Relaxed structures from a DFT study of F on N's site in Si2ON2 (Cmc21)

They can include metastable forms and reference structures, such as a clean host or a free molecule. Learned potentials proposed many of the starting structures, and made any amorphous part.

A periodic cell (FN31O16Si32, charge -2), relaxed in r2SCAN:
80
Lattice="8.8846 -5.5009 0 -8.8846 -5.5009 0 0 -5.5009 -9.712" pbc="T T T"
Si -2.922 -12.939 -9.692
Si -1.543 -10.205 -9.7
Si 1.623 -10.202 -9.663
Si -2.759 -7.394 -9.695
Si 2.766 -7.378 -9.675
O -4.497 -12.622 -9.476
O 4.547 -12.565 -9.491
O 0.031 -9.964 -9.429
N 2.628 -14.47 -9.076
N -7.042 -11.638 -8.97
N -2.386 -8.908 -8.955
N -2.477 -14.438 -8.937
N -1.986 -11.694 -8.941
N 2.045 -11.714 -8.948
N 7.063 -11.649 -8.947
N 2.461 -8.909 -8.925
F -8.319 -9.871 -7.522
Si -5.917 -9.327 -7.4
Si 1.647 -11.902 -7.288
Si -1.533 -11.848 -7.283
Si -2.752 -9.061 -7.284
Si 6.015 -9.09 -7.263
Si -1.445 -6.311 -7.251
Si 2.836 -8.962 -7.247
O 0.044 -12.169 -7.097
O -4.304 -9.369 -7.057
Si 1.6 -5.803 -7.082
O 4.428 -9.341 -7.046
O 0.084 -6.667 -6.954
N -6.398 -7.736 -6.585
N -2.468 -13.075 -6.511
N -1.847 -10.323 -6.528
N 1.991 -10.345 -6.539
N 6.896 -10.342 -6.479
N -2.406 -7.563 -6.52
N 2.543 -7.431 -6.507
Si -1.505 -10.187 -4.851
Si 1.645 -10.233 -4.865
Si -6.047 -7.589 -4.917
Si -2.869 -7.461 -4.872
Si 1.457 -4.896 -4.873
Si 2.885 -7.431 -4.846
Si 6.022 -7.426 -4.844
Si -1.614 -4.706 -4.812
O -4.462 -7.246 -4.664
O 0.069 -9.892 -4.575
O 4.467 -7.087 -4.551
O -0.072 -4.431 -4.418
N 1.977 -11.777 -4.152
N -1.915 -11.693 -4.11
N -6.459 -9.062 -4.127
N -2.447 -8.955 -4.099
N 2.585 -8.993 -4.123
N 6.376 -8.934 -4.081
N -2.022 -6.208 -4.055
N 1.96 -6.291 -3.975
Si -7.274 -6.357 -2.468
Si 2.811 -3.625 -2.451
Si -2.905 -9.098 -2.443
Si 2.923 -9.103 -2.44
Si -1.583 -6.366 -2.402
Si 1.575 -6.384 -2.352
Si 7.327 -6.32 -2.437
Si -2.826 -3.579 -2.403
O -4.48 -9.405 -2.251
O 0.019 -12.093 -2.221
O 4.496 -9.389 -2.146
O -0.015 -6.703 -2.13
N -2.046 -10.359 -1.675
N 2.039 -10.371 -1.739
N -6.432 -7.62 -1.67
N -2.527 -7.599 -1.653
N 2.543 -7.605 -1.66
N 6.473 -7.587 -1.658
N -1.924 -4.843 -1.655
N 1.95 -4.862 -1.624
O 0.015 -9.69 -0.177
Si -7.301 -4.657 -0.067
Si 2.973 -7.448 -0.006
Si 7.355 -4.636 -0.041

A periodic cell (FN63O32Si64, charge +2), relaxed in r2SCAN:
160
Lattice="-8.8846 0 9.712 8.8846 0 9.712 -8.8846 11.0019 0" pbc="T T T"
N -6.661 7.822 0.929
Si -7.456 9.371 1.979
Si -2.871 1.927 2.421
Si -1.56 4.671 2.435
Si -5.952 7.377 2.515
O -8.909 9.699 2.53
O -4.4 7.04 2.559
N -1.923 0.667 3.151
N -2.485 3.428 3.186
N -6.933 6.195 3.231
N -6.38 8.909 3.206
F 2.042 0.897 3.316
Si -1.59 0.832 4.827
Si -6.004 3.616 4.879
Si -2.859 3.588 4.858
Si -1.575 6.339 4.87
Si -7.323 6.361 4.9
Si -11.758 9.094 4.863
Si -6.029 9.12 4.872
Si 1.564 0.919 5.022
O 0.01 1.21 4.957
O -4.428 3.924 5.114
O -8.894 6.688 5.104
O -4.455 9.436 5.071
N -6.394 2.111 5.63
N -2.487 2.07 5.608
N -1.924 4.821 5.618
N -6.929 4.859 5.639
N -6.412 7.627 5.635
N -2.529 7.572 5.602
N -10.794 10.329 5.597
N -6.927 10.394 5.615
N 2.507 2.151 5.659
Si -2.872 1.931 7.284
Si -6.015 1.958 7.297
Si 2.889 1.996 7.348
Si -10.445 4.685 7.288
Si -7.31 4.706 7.306
Si -1.577 4.69 7.298
Si 1.571 4.751 7.332
Si -11.745 7.433 7.288
Si -2.888 7.437 7.277
Si -6.023 7.464 7.305
Si -10.448 10.193 7.279
Si -7.302 10.222 7.316
Si -1.572 10.179 7.289
O -4.446 1.616 7.538
O -8.876 4.364 7.547
O -4.458 7.126 7.535
O -8.87 9.892 7.518
O 4.447 1.634 7.561
O 0.005 4.41 7.571
N -1.942 0.694 8.039
N 1.935 0.746 8.049
N -2.497 3.438 8.046
N -10.817 6.195 8.039
N -1.976 6.195 8.043
N -11.358 8.945 8.035
N -2.51 8.943 8.035
N -6.95 0.728 8.072
N -6.38 3.467 8.062
N 2.51 3.513 8.075
N -6.943 6.221 8.056
N 1.937 6.274 8.103
N -6.382 8.982 8.051
Si -14.828 9.183 9.649
Si -1.571 0.845 9.713
Si 7.292 0.838 9.71
Si -7.342 0.878 9.739
Si 1.564 0.892 9.734
Si -11.748 3.599 9.717
Si -6.021 3.636 9.719
Si -2.873 3.577 9.718
Si 2.884 3.658 9.749
Si -10.429 6.325 9.708
Si -1.642 6.339 9.718
Si -7.301 6.377 9.727
Si -11.687 9.076 9.711
Si -6.027 9.134 9.731
Si -2.904 9.09 9.699
Si 1.485 6.406 9.755
O -8.905 1.153 10.009
O -0.009 1.209 9.963
O -4.447 3.892 9.996
O 4.457 3.959 9.985
O -8.87 6.674 9.971
O -0.075 6.704 9.992
O -13.279 9.342 9.978
O -4.458 9.459 9.962
N -1.965 10.322 10.444
N -15.791 10.368 10.445
N -6.424 2.121 10.519
N -2.519 2.065 10.479
N 2.484 2.145 10.486
N 6.371 2.079 10.461
N -10.8 4.822 10.472
N -1.961 4.824 10.474
N -6.924 4.87 10.493
N 1.981 4.937 10.509
N -11.329 7.576 10.463
N -6.392 7.624 10.483
N -2.562 7.579 10.469
N -10.806 10.334 10.47
N -6.949 10.381 10.48
Si -5.898 2.131 12.112
Si -1.581 4.687 12.145
Si -11.697 7.424 12.126
Si -2.906 7.424 12.149
Si -1.62 10.15 12.105
Si -10.447 10.18 12.147
Si -2.843 1.926 12.156
Si 2.874 1.96 12.156
Si -7.327 4.748 12.156
Si 1.57 4.697 12.172
Si -6.029 7.474 12.159
Si -7.313 10.22 12.156
O -4.443 1.583 12.437
O 4.443 1.609 12.394
O -8.871 4.343 12.405
O -0.002 4.372 12.38
O -4.471 7.1 12.417
O -8.879 9.865 12.403
N -1.944 0.682 12.907
N 1.932 0.731 12.906
N -2.506 3.44 12.902
N -6.368 3.516 12.937
N 2.51 3.471 12.915
N -10.805 6.184 12.903
N -6.974 6.244 12.918
N -1.954 6.196 12.895
N -11.388 8.937 12.891
N -2.527 8.936 12.897
N -6.374 8.987 12.91
Si -1.573 0.836 14.582
Si 1.565 0.874 14.579
Si -2.853 3.592 14.583
Si -5.995 3.673 14.623
Si -1.58 6.344 14.569
Si -7.33 6.395 14.594
Si -11.759 9.089 14.567
Si -6.006 9.137 14.583
O -0.009 1.183 14.832
O -4.422 3.946 14.84
O -4.434 9.453 14.842
O -8.899 6.7 14.853
N -2.514 2.074 15.329
N -1.921 4.829 15.324
N -6.384 7.623 15.336
N -2.514 7.579 15.323
N -10.827 10.323 15.327
N -6.94 10.371 15.34
N -6.933 4.894 15.368
Si -2.862 1.943 17.007
Si -5.998 7.465 16.997
Si -7.321 10.225 17.004
O -4.438 7.123 17.272
O -8.88 9.861 17.266
N -1.936 0.695 17.747
N -6.35 8.987 17.737
N -2.495 3.453 17.756

A periodic cell (FN63O32Si64), relaxed in r2SCAN:
160
Lattice="-8.8846 0 9.712 8.8846 0 9.712 -8.8846 11.0019 0" pbc="T T T"
N -6.388 7.581 0.708
Si -7.129 10.376 2.327
Si -1.568 4.673 2.437
Si -6.026 7.483 2.39
Si -2.862 1.926 2.464
Si -10.35 10.23 2.47
O -4.464 7.117 2.66
O -8.732 10.119 2.668
N -6.97 6.242 3.145
N -6.336 9.038 3.124
N -2.509 3.446 3.2
N -1.931 0.706 3.272
F 0.79 1.441 3.669
Si -6.038 3.614 4.819
Si -7.336 6.369 4.823
Si -6.053 9.162 4.819
Si -2.923 3.612 4.861
Si -1.583 6.338 4.856
Si -2.906 9.098 4.86
Si -1.701 0.836 4.981
Si 1.244 0.97 5.147
O -4.484 3.998 5.073
O -8.909 6.668 5.094
O -4.478 9.461 5.124
N -6.377 2.086 5.556
N -2.668 2.089 5.627
N 2.428 2.078 5.636
N -1.96 4.827 5.613
N -6.973 4.851 5.57
N -6.421 7.634 5.566
N -2.511 7.587 5.61
N -7.056 10.386 5.552
O -0.25 1.131 5.729
N -10.921 10.299 5.651
Si -6.044 1.947 7.236
Si -7.332 4.701 7.247
Si 1.571 4.668 7.245
Si -6.031 7.452 7.24
Si -2.93 1.935 7.318
Si 2.877 1.932 7.293
Si -1.58 4.673 7.281
Si -11.766 7.41 7.285
Si -2.879 7.432 7.286
Si -10.493 10.169 7.306
Si -7.352 10.181 7.271
Si -1.575 10.171 7.283
O 4.444 1.591 7.506
O -0.002 4.345 7.501
O -8.897 4.356 7.506
O -4.461 7.12 7.5
O -4.495 1.61 7.579
O -8.915 9.841 7.555
N -6.991 0.698 7.936
N 1.927 0.691 8.02
N -2.502 3.437 8.048
N 2.505 3.444 8.028
N -6.4 3.459 7.988
N -10.843 6.172 8.046
N -6.96 6.211 8.001
N -1.956 6.184 8.035
N 1.931 6.185 7.995
N -6.383 8.962 8.003
N -2.011 0.673 8.058
N -11.397 8.911 8.051
N -2.495 8.937 8.052
Si -7.322 0.832 9.607
Si -14.898 9.072 9.635
Si -1.597 0.826 9.715
Si 1.556 0.831 9.697
Si 7.322 0.835 9.723
Si -11.751 3.571 9.729
Si -6.015 3.578 9.665
Si -2.878 3.587 9.717
Si 2.867 3.588 9.702
Si -10.461 6.326 9.717
Si -7.316 6.327 9.685
Si -1.574 6.334 9.705
Si 1.571 6.334 9.674
Si -11.763 9.07 9.719
Si -6.001 9.087 9.685
Si -2.847 9.102 9.732
O -0.017 1.148 9.938
O -8.876 1.19 9.92
O -4.451 3.92 9.934
O -8.886 6.658 9.947
O 0.001 6.654 9.933
O -13.336 9.401 9.938
O 4.442 3.89 9.963
O -4.43 9.423 9.951
N -15.846 10.311 10.324
N -6.364 2.043 10.369
N 2.492 2.071 10.444
N -6.955 4.802 10.424
N 1.94 4.832 10.443
N -6.364 7.561 10.426
N -6.951 10.316 10.437
N -2.512 2.075 10.47
N 6.397 2.066 10.497
N -10.827 4.816 10.475
N -1.95 4.826 10.465
N -11.386 7.566 10.477
N -2.479 7.584 10.466
N -10.848 10.319 10.474
N -1.904 10.333 10.507
Si -6.025 1.73 12.041
Si -2.876 1.908 12.141
Si 2.868 1.934 12.118
Si -7.293 4.608 12.102
Si -1.582 4.671 12.137
Si 1.564 4.709 12.115
Si -11.77 7.425 12.147
Si -5.999 7.408 12.103
Si -2.829 7.447 12.139
Si -10.47 10.171 12.144
Si -7.325 10.169 12.11
O -4.439 1.515 12.377
O 4.44 1.606 12.384
O -8.877 4.345 12.379
O -0.004 4.365 12.372
O -4.413 7.167 12.379
O -8.895 9.843 12.369
N -6.379 3.314 12.82
N -6.415 8.911 12.85
N -1.935 0.682 12.896
N 1.936 0.685 12.857
N -2.509 3.424 12.889
N 2.491 3.457 12.857
N -6.894 6.13 12.853
N -10.842 6.184 12.898
N -1.955 6.175 12.897
N -11.409 8.94 12.901
N -2.367 8.935 12.908
Si 1.577 0.83 14.531
Si -6.04 3.533 14.501
Si -7.31 6.301 14.517
Si -6.028 9.059 14.514
Si -1.566 0.825 14.568
Si -2.883 3.561 14.562
Si -1.592 6.317 14.569
Si -2.872 9.053 14.555
O -4.452 9.372 14.72
O 0.008 1.148 14.802
O -4.469 3.831 14.786
O -8.883 6.638 14.774
N -2.486 2.065 15.329
N -6.944 4.793 15.274
N -1.975 4.81 15.325
N -6.391 7.549 15.271
N -2.516 7.552 15.323
N -10.843 10.324 15.325
N -6.941 10.31 15.266
Si -6.019 7.413 16.942
Si -7.321 10.166 16.934
Si -2.862 1.914 16.999
Si -1.59 4.667 16.998
O -4.455 7.074 17.216
O -8.886 9.829 17.206
N -6.368 8.934 17.675
N -1.949 0.673 17.766
N -2.498 3.419 17.765

A periodic cell (FN63O32Si64, charge -2), relaxed in r2SCAN:
160
Lattice="-8.8846 0 9.712 8.8846 0 9.712 -8.8846 11.0019 0" pbc="T T T"
N -6.378 7.568 0.809
F 0.485 0.976 1.944
Si -2.858 1.89 2.427
Si -1.54 4.652 2.434
Si -6.005 7.412 2.478
O -9.021 9.493 2.638
O -4.424 7.049 2.692
Si -7.495 10.155 2.659
N -1.996 0.614 3.175
N -2.461 3.401 3.187
N -6.927 6.162 3.234
N -6.379 8.88 3.235
Si 1.686 0.732 4.41
Si -1.477 0.805 4.803
O 0.098 1.136 4.85
Si -2.827 3.538 4.863
Si -6 3.569 4.923
Si -7.296 6.331 4.903
Si -1.563 6.309 4.867
Si -11.767 9.095 4.868
Si -5.997 9.073 4.881
O -4.406 3.843 5.12
O -8.879 6.639 5.125
O -4.405 9.341 5.115
N -2.404 2.042 5.615
N 2.457 2.103 5.572
N -1.93 4.801 5.621
N -2.495 7.539 5.619
N -10.782 10.311 5.6
N -6.798 10.389 5.606
N -6.403 2.084 5.707
N -6.903 4.829 5.674
N -6.391 7.573 5.663
Si 2.795 1.956 7.224
Si -7.26 10.238 7.234
Si -2.83 1.908 7.279
Si -7.285 4.68 7.348
Si -1.57 4.668 7.3
Si 1.574 4.71 7.32
Si -11.757 7.433 7.296
Si -2.873 7.407 7.291
Si -6.019 7.452 7.325
Si -10.415 10.168 7.275
Si -1.593 10.176 7.282
Si -6.01 1.908 7.401
O -4.405 1.623 7.516
O 4.373 1.671 7.516
O -8.836 9.859 7.473
O -8.87 4.373 7.555
O 0.001 4.378 7.555
O -4.445 7.098 7.551
N 6.755 0.626 8.013
N -1.912 0.669 8.05
N -10.84 6.176 8.045
N -2.482 8.904 8.036
N 1.925 0.719 8.059
N -6.371 3.447 8.12
N -2.478 3.418 8.053
N 2.465 3.452 8.066
N -6.938 6.21 8.083
N -1.956 6.169 8.058
N 1.946 6.206 8.095
N -11.353 8.937 8.051
N -6.377 8.974 8.058
N -6.841 0.673 8.223
O -8.96 1.257 9.444
Si 7.275 0.836 9.642
Si -1.567 0.821 9.728
Si 1.578 0.854 9.728
Si -11.751 3.569 9.713
Si -2.872 3.569 9.726
Si 2.866 3.589 9.727
Si -10.46 6.324 9.718
Si -1.577 6.325 9.731
Si -7.31 6.369 9.749
Si -11.768 9.08 9.722
Si -6.015 9.121 9.728
Si -2.861 9.079 9.705
Si -6.022 3.583 9.808
Si 1.579 6.345 9.767
Si -14.944 9.134 9.831
Si -7.448 0.875 9.978
O 0.001 1.154 9.996
O -4.432 3.912 9.989
O 4.446 3.914 9.952
O -0.006 6.65 9.983
O -8.894 6.675 9.971
O -13.333 9.41 9.983
O -4.432 9.415 9.96
N -1.935 10.329 10.439
N -2.499 2.059 10.48
N 2.49 2.092 10.507
N 6.371 2.057 10.466
N -10.813 4.806 10.472
N -1.937 4.811 10.481
N 1.954 4.826 10.513
N -6.916 4.886 10.514
N -11.395 7.559 10.469
N -6.413 7.632 10.506
N -2.515 7.565 10.478
N -10.817 10.307 10.477
N -6.916 10.363 10.509
N -6.427 2.136 10.613
N -15.86 10.329 10.647
Si -11.748 7.4 12.146
Si -1.608 10.114 12.121
Si -10.446 10.169 12.15
Si -2.889 1.921 12.157
Si 2.868 1.939 12.18
Si -1.575 4.673 12.157
Si 1.578 4.669 12.186
Si -7.281 4.754 12.188
Si -2.91 7.413 12.152
Si -6.035 7.476 12.181
Si -7.293 10.21 12.183
Si -6.062 2.002 12.345
O -4.446 1.615 12.426
O 4.442 1.618 12.4
O -0.002 4.347 12.411
O -8.85 4.365 12.406
O -4.479 7.055 12.385
O -8.867 9.861 12.4
N -1.938 0.678 12.899
N -2.501 3.435 12.909
N -6.258 3.636 12.936
N -10.807 6.164 12.901
N -1.953 6.188 12.907
N -7.005 6.288 12.937
N -11.357 8.909 12.896
N -2.629 8.937 12.891
N 1.946 0.709 12.958
N 2.496 3.433 12.958
N -6.353 8.99 12.956
Si -1.58 0.824 14.576
Si 1.569 0.854 14.641
Si -6.008 3.623 14.627
Si -2.88 3.586 14.583
Si -1.568 6.33 14.581
Si -7.315 6.381 14.623
Si -11.729 9.05 14.569
Si -6.018 9.13 14.648
O -0.014 1.174 14.838
O -4.422 3.958 14.901
O -8.895 6.675 14.868
O -4.441 9.436 14.909
N -2.526 2.059 15.314
N -1.917 4.811 15.329
N -2.507 7.57 15.33
N -10.802 10.296 15.308
N -6.927 4.884 15.374
N -6.402 7.622 15.392
N -6.939 10.363 15.416
Si -2.942 1.922 16.978
Si -1.562 4.663 17.005
Si -6.034 7.473 17.072
Si -7.301 10.247 17.12
O -4.449 7.152 17.279
O -8.899 9.941 17.275
N -2.492 3.417 17.75
N -6.432 8.952 17.855

A periodic cell (FN63O32Si64, charge -1, atomic moments summing to 0.5 μB), relaxed in r2SCAN:
160
Lattice="-8.8846 0 9.712 8.8846 0 9.712 -8.8846 11.0019 0" pbc="T T T"
N -6.394 7.585 0.782
F 0.547 0.798 2.209
Si -2.861 1.884 2.423
Si -1.558 4.65 2.424
Si -6.03 7.466 2.456
Si -7.522 10.239 2.54
O -4.451 7.112 2.683
O -9 9.518 2.7
N -1.992 0.612 3.178
N -2.466 3.395 3.177
N -6.94 6.198 3.202
N -6.405 8.971 3.194
Si 1.713 0.791 4.605
Si -1.488 0.795 4.81
Si -5.999 9.086 4.848
O 0.099 1.107 4.899
Si -2.826 3.537 4.852
Si -5.992 3.58 4.882
Si -7.304 6.339 4.875
Si -1.569 6.305 4.853
Si -11.766 9.08 4.862
O -4.403 3.849 5.109
O -8.884 6.633 5.117
O -4.41 9.352 5.087
N -2.401 2.041 5.608
N 2.481 2.096 5.586
N -6.899 4.834 5.639
N -1.926 4.796 5.611
N -2.492 7.541 5.609
N -6.395 7.586 5.628
N -10.786 10.3 5.597
N -6.814 10.377 5.615
N -6.389 2.084 5.651
Si -5.989 1.922 7.326
Si -2.823 1.903 7.271
Si 2.831 1.944 7.254
Si -7.283 4.676 7.312
Si -1.564 4.662 7.289
Si 1.578 4.701 7.303
Si -11.752 7.416 7.287
Si -6.013 7.447 7.294
Si -2.866 7.405 7.28
Si -10.422 10.157 7.271
Si -7.271 10.214 7.253
Si -1.578 10.166 7.277
O -4.401 1.611 7.497
O 4.404 1.631 7.512
O -8.863 4.353 7.529
O 0.009 4.36 7.54
O -4.441 7.097 7.525
O -8.844 9.846 7.481
N -1.912 0.66 8.04
N 1.932 0.71 8.049
N -2.475 3.413 8.042
N 2.49 3.451 8.048
N -10.83 6.165 8.036
N -1.951 6.164 8.046
N -11.358 8.923 8.039
N -2.476 8.904 8.034
N -6.368 8.962 8.044
N -6.847 0.673 8.117
N -6.369 3.434 8.084
N -6.934 6.201 8.051
N 1.944 6.204 8.065
O -8.911 1.226 9.624
Si -1.565 0.81 9.718
Si 1.579 0.843 9.722
Si 7.304 0.819 9.666
Si -11.745 3.557 9.708
Si -2.866 3.556 9.714
Si 2.874 3.591 9.718
Si -10.456 6.317 9.709
Si -1.574 6.313 9.719
Si 1.576 6.347 9.738
Si -7.307 6.352 9.721
Si -11.76 9.071 9.71
Si -6.003 9.102 9.715
Si -2.853 9.067 9.704
Si -7.338 0.85 9.796
Si -6.019 3.572 9.771
Si -14.924 9.118 9.776
O 0.002 1.147 9.982
O -4.433 3.884 9.977
O 4.454 3.901 9.951
O -0.005 6.646 9.968
O -8.887 6.659 9.958
O -13.327 9.411 9.966
O -4.424 9.407 9.953
N -1.915 10.307 10.448
N -2.501 2.046 10.471
N 6.385 2.044 10.462
N 2.492 2.089 10.482
N -10.813 4.799 10.46
N -1.939 4.799 10.47
N 1.958 4.834 10.487
N -6.922 4.857 10.489
N -11.396 7.551 10.459
N -6.4 7.604 10.481
N -2.51 7.551 10.469
N -10.812 10.297 10.467
N -6.913 10.345 10.485
N -6.422 2.098 10.571
N -15.849 10.338 10.563
Si -2.876 1.904 12.147
Si -1.568 4.661 12.144
Si -11.761 7.405 12.136
Si -2.903 7.396 12.142
Si -1.608 10.104 12.136
Si -10.438 10.16 12.14
Si 2.871 1.941 12.153
Si -7.3 4.724 12.16
Si 1.584 4.688 12.161
Si -6.025 7.452 12.154
Si -7.29 10.198 12.157
Si -6.039 1.949 12.286
O -4.443 1.582 12.414
O 4.441 1.607 12.384
O 0.008 4.348 12.393
O -8.866 4.358 12.392
O -4.471 7.042 12.376
O -8.861 9.852 12.388
N -1.932 0.667 12.894
N 1.947 0.704 12.922
N -2.496 3.419 12.896
N 2.508 3.446 12.92
N -6.322 3.545 12.916
N -10.835 6.158 12.891
N -6.98 6.245 12.912
N -1.949 6.171 12.897
N -11.352 8.907 12.887
N -2.617 8.918 12.886
N -6.353 8.968 12.92
Si -1.57 0.816 14.569
Si 1.575 0.847 14.6
Si -6.007 3.617 14.601
Si -2.87 3.571 14.57
Si -1.571 6.319 14.57
Si -7.316 6.364 14.592
Si -11.728 9.051 14.559
Si -6.011 9.109 14.605
O -0.003 1.165 14.825
O -8.893 6.663 14.829
O -4.426 3.932 14.851
O -4.441 9.425 14.882
N -2.515 2.05 15.311
N -1.923 4.801 15.319
N -6.93 4.863 15.349
N -2.507 7.559 15.322
N -10.805 10.295 15.308
N -6.395 7.602 15.356
N -6.938 10.345 15.36
Si -2.908 1.912 16.98
Si -1.556 4.655 16.993
Si -6.021 7.454 17.034
Si -7.294 10.212 17.047
O -4.444 7.122 17.26
O -8.881 9.914 17.258
N -2.053 0.638 17.732
N -2.484 3.411 17.745
N -6.402 8.949 17.802

A periodic cell (FN63O32Si64, charge +1, atomic moments summing to 0.5 μB), relaxed in r2SCAN:
160
Lattice="-8.8846 0 9.712 8.8846 0 9.712 -8.8846 11.0019 0" pbc="T T T"
N -6.325 7.53 0.735
Si -7.755 9.328 2.047
Si -2.917 1.959 2.417
Si -1.572 4.678 2.429
Si -5.968 7.351 2.424
Si -10.502 10.24 2.452
O -4.404 7.072 2.69
O -8.893 10.211 2.808
N -6.465 8.857 3.141
N -2.054 0.712 3.201
N -2.523 3.456 3.181
N -6.918 6.135 3.179
F 2.08 0.843 3.297
Si -1.611 0.853 4.84
Si -7.303 6.306 4.849
Si -6.058 9.056 4.791
O -0.002 1.219 4.949
Si -6.025 3.557 4.855
Si -2.881 3.597 4.858
Si -1.569 6.342 4.86
Si -11.731 9.084 4.859
Si 1.542 0.852 4.979
O -4.485 9.408 5.018
O -4.456 3.896 5.102
O -8.872 6.649 5.082
N -6.388 2.047 5.616
N -2.491 2.092 5.624
N 2.517 2.071 5.615
N -6.945 4.8 5.614
N -1.949 4.832 5.611
N -6.394 7.566 5.599
N -2.512 7.58 5.605
N -10.804 10.34 5.604
N -6.964 10.321 5.573
Si -6.02 1.893 7.29
Si -2.875 1.928 7.291
Si 2.896 1.921 7.302
Si -7.314 4.662 7.284
Si -1.58 4.676 7.285
Si 1.563 4.665 7.279
Si -11.737 7.423 7.281
Si -6.008 7.413 7.269
Si -2.866 7.427 7.282
Si -10.453 10.181 7.281
Si -7.304 10.155 7.279
Si -1.569 10.168 7.283
O -4.443 1.587 7.537
O 4.46 1.587 7.529
O -8.883 4.339 7.535
O -0.006 4.335 7.525
O -4.438 7.096 7.522
O -8.877 9.851 7.514
N -1.935 0.689 8.035
N 1.949 0.673 8.016
N -6.398 3.407 8.041
N -2.514 3.439 8.046
N 2.503 3.427 8.029
N -10.809 6.186 8.037
N -6.932 6.173 8.034
N -1.938 6.188 8.036
N 1.956 6.167 8.026
N -11.374 8.937 8.033
N -6.372 8.927 8.025
N -2.497 8.935 8.044
N -6.931 0.65 8.067
Si -7.333 0.752 9.743
Si -1.565 0.827 9.708
Si 1.572 0.817 9.698
Si 7.314 0.837 9.719
Si -11.754 3.587 9.707
Si -6.035 3.56 9.7
Si -2.877 3.577 9.718
Si 2.873 3.569 9.706
Si -10.445 6.33 9.71
Si -7.304 6.322 9.705
Si -1.564 6.329 9.708
Si 1.586 6.305 9.699
Si -14.857 9.056 9.676
Si -11.738 9.085 9.708
Si -6.002 9.073 9.706
Si -2.859 9.08 9.717
O 0.006 1.156 9.943
O 4.441 3.906 9.95
O 0.015 6.633 9.94
O -13.309 9.432 9.95
O -8.883 1.157 9.983
O -4.463 3.851 9.99
O -8.872 6.652 9.962
O -4.433 9.406 9.959
N -15.894 10.216 10.441
N -6.398 2.025 10.491
N -2.495 2.064 10.472
N 2.493 2.058 10.451
N 6.378 2.076 10.463
N -10.823 4.822 10.466
N -6.949 4.8 10.464
N -1.96 4.824 10.467
N 1.94 4.798 10.46
N -11.373 7.574 10.461
N -6.368 7.558 10.456
N -2.483 7.572 10.467
N -10.812 10.321 10.464
N -6.941 10.31 10.453
N -1.934 10.325 10.478
Si -2.824 1.913 12.147
Si 2.837 1.911 12.13
Si -5.886 2.057 12.087
Si 1.563 4.644 12.132
Si -7.333 4.69 12.132
Si -1.579 4.676 12.137
Si -11.723 7.425 12.137
Si -5.999 7.422 12.132
Si -2.85 7.429 12.139
Si -10.44 10.162 12.135
Si -7.306 10.156 12.131
O -4.416 1.555 12.427
O 4.408 1.614 12.366
O -8.886 4.322 12.397
O -0.011 4.333 12.373
O -4.426 7.106 12.384
O -8.874 9.818 12.376
N -1.917 0.673 12.896
N 1.926 0.666 12.888
N -6.376 3.447 12.896
N -2.506 3.431 12.893
N 2.472 3.406 12.897
N -10.793 6.193 12.892
N -6.941 6.185 12.888
N -1.938 6.182 12.895
N -11.379 8.936 12.889
N -6.367 8.928 12.888
N -2.461 8.936 12.899
Si -1.569 0.817 14.576
Si 1.573 0.807 14.567
Si -6.002 3.598 14.581
Si -2.854 3.578 14.572
Si -7.314 6.333 14.564
Si -1.562 6.329 14.565
Si -11.781 9.084 14.555
Si -5.993 9.075 14.562
O 0.002 1.127 14.83
O -4.433 3.898 14.813
O -8.88 6.663 14.826
O -4.42 9.407 14.805
N -2.491 2.066 15.321
N -6.952 4.811 15.314
N -1.936 4.821 15.322
N -6.359 7.554 15.304
N -2.475 7.577 15.322
N -10.858 10.319 15.328
N -6.93 10.304 15.322
Si -2.85 1.923 16.998
Si -1.565 4.675 16.996
Si -5.992 7.399 16.976
Si -7.303 10.151 16.995
O -4.421 7.079 17.232
O -8.881 9.832 17.227
N -2.498 3.437 17.747
N -6.36 8.907 17.726
N -1.926 0.682 17.755

A periodic cell (FN31O16Si32, charge +2), relaxed in r2SCAN:
80
Lattice="8.8846 -5.5009 0 -8.8846 -5.5009 0 0 -5.5009 -9.712" pbc="T T T"
O -4.391 -12.618 -9.464
O -0.002 -9.831 -9.471
O 0.008 -15.404 -9.415
O 4.447 -12.647 -9.425
N -2.478 -14.469 -8.972
N 2.489 -14.43 -8.959
N -6.9 -11.696 -8.973
N -1.9 -11.719 -8.967
N 1.963 -11.667 -8.969
N 6.945 -11.728 -8.969
N -2.509 -8.981 -8.959
N 2.455 -8.89 -8.937
Si 1.461 -6.785 -7.513
Si -5.847 -8.905 -7.38
Si -1.552 -11.875 -7.293
Si 1.562 -11.825 -7.3
Si -2.817 -9.135 -7.284
Si 2.915 -9.15 -7.292
Si 6.035 -9.1 -7.306
Si -1.636 -6.35 -7.298
O 4.467 -9.464 -7.068
O 0.021 -12.211 -7.037
O -4.423 -9.489 -7.008
O -0.017 -6.627 -7.024
N -2.489 -13.104 -6.538
N 2.53 -13.061 -6.53
N -1.915 -10.369 -6.529
N 6.926 -10.354 -6.543
N 1.944 -10.335 -6.531
F -6.862 -10.241 -6.455
N -2.493 -7.618 -6.533
N 2.513 -7.615 -6.533
Si -1.557 -10.214 -4.851
Si 1.574 -10.187 -4.851
Si 6.031 -7.452 -4.863
Si -1.588 -4.698 -4.88
Si -2.833 -7.458 -4.848
Si -5.972 -7.399 -4.843
Si 2.889 -7.448 -4.849
O 0.016 -4.321 -4.754
Si 1.56 -4.649 -4.706
O 0.011 -9.865 -4.608
O -4.405 -7.104 -4.616
O 4.45 -7.107 -4.641
N -1.923 -11.724 -4.104
N 1.962 -11.694 -4.099
N -2.488 -8.972 -4.107
N 6.392 -8.967 -4.109
N -6.338 -8.934 -4.107
N 2.501 -8.941 -4.103
N -1.892 -6.212 -4.12
N 1.955 -6.183 -4.126
Si -2.83 -9.115 -2.43
Si 2.888 -9.105 -2.433
Si -1.55 -6.357 -2.437
Si 7.329 -6.373 -2.43
Si -7.308 -6.343 -2.428
Si 1.589 -6.345 -2.424
Si -2.863 -3.615 -2.434
Si 2.926 -3.591 -2.417
O 0.019 -12.209 -2.173
O -4.406 -9.44 -2.166
O 4.449 -9.446 -2.184
O 0.028 -6.668 -2.192
N -1.907 -10.357 -1.681
N 1.943 -10.33 -1.666
N -6.343 -7.575 -1.692
N -2.464 -7.601 -1.686
N 2.53 -7.577 -1.692
N 6.385 -7.605 -1.677
N -1.929 -4.851 -1.686
N 1.958 -4.818 -1.689
Si -2.817 -7.455 -0.014
Si 2.88 -7.399 -0.031
Si -7.322 -4.676 -0.008
Si -1.567 -4.705 -0.014
Si 1.557 -4.661 -0.016
Si 7.32 -4.712 -0.009
Si -2.865 -1.968 -0.009
Si 2.949 -1.931 -0.044
